Crystal record: Y2Ir3Ga (P63/mmc)

The starting structure is a calculated one from the Alexandria database (agm003440019).

We optimised the atoms and lattice with plane-wave r2SCAN in our DFT code, keeping the symmetry. We then ran the hybrid HSE06 (our DFT code) on the result. For comparison we relaxed it with PBEsol (our DFT code) and the machine-learned potential PET-MAD-S 1.6.

Computing times, on virtual CPUs of a shared AMD EPYC server
Method | k-points | One run
r2SCAN (our DFT code) | 7×7×4 | 49 s on 1 CPU
r2SCAN (VASP) | 7×7×4 | not given
PBEsol (our DFT code) | 7×7×4 | 25 s on 1 CPU
r2SCAN+SOC (our DFT code) | 7×7×4 | 57 s on 2 CPUs
HSE06 (our DFT code) | 7×7×4 | 38 s on 8 CPUs
HISS (our DFT code) | 7×7×4 | 42 s on 8 CPUs
PET-MAD-S 1.6 | n/a | under 1 s on 1 CPU
One run is the wall time to compute the 12-atom cell from scratch, at fixed geometry with those k-points, plus any analysis of its bands, orbitals and charges, which differs between methods.

HSE06 tends to make a metal's bands too wide and its moments too large, so a GGA is often nearer to measurement. The density of states is a broadened average over interpolated bands, and can be 20% or more from the value at the Fermi level itself.

The crystal is hexagonal, P63/mmc (No. 194), with a = 5.531 Å, c = 8.074 Å. Its sites are Ga 2a (0, 0, 0); Y 4f (1/3, 2/3, 0.062); Ir 6h (0.3398, 0.1699, 1/4).

Property | Method and value
Formation energy (eV/atom) | r2SCAN gives −0.907, PBEsol gives −0.826, PET-MAD-S 1.6 gives −0.910
Volume per atom (Å³) | r2SCAN gives 17.82, PBEsol gives 17.48, PET-MAD-S 1.6 gives 17.82
Bulk modulus (GPa) | PBEsol gives 180, PET-MAD-S 1.6 gives 158
Density of states within 0.4 eV of E_F (states/eV per atom) | r2SCAN gives 0.58, HSE06 gives 0.44, PBEsol gives 0.63
Shear modulus (GPa) | PBEsol gives 74, PET-MAD-S 1.6 gives 67
Debye temperature from elasticity (K) | PBEsol gives 306, PET-MAD-S 1.6 gives 292
Highest phonon at Γ (cm⁻¹) | PBEsol gives 259, PET-MAD-S 1.6 gives 233

It has no band gap in r2SCAN. It has none in HSE06 or HISS either.

At 0 K, PBEsol finds no imaginary vibration at the zone centre.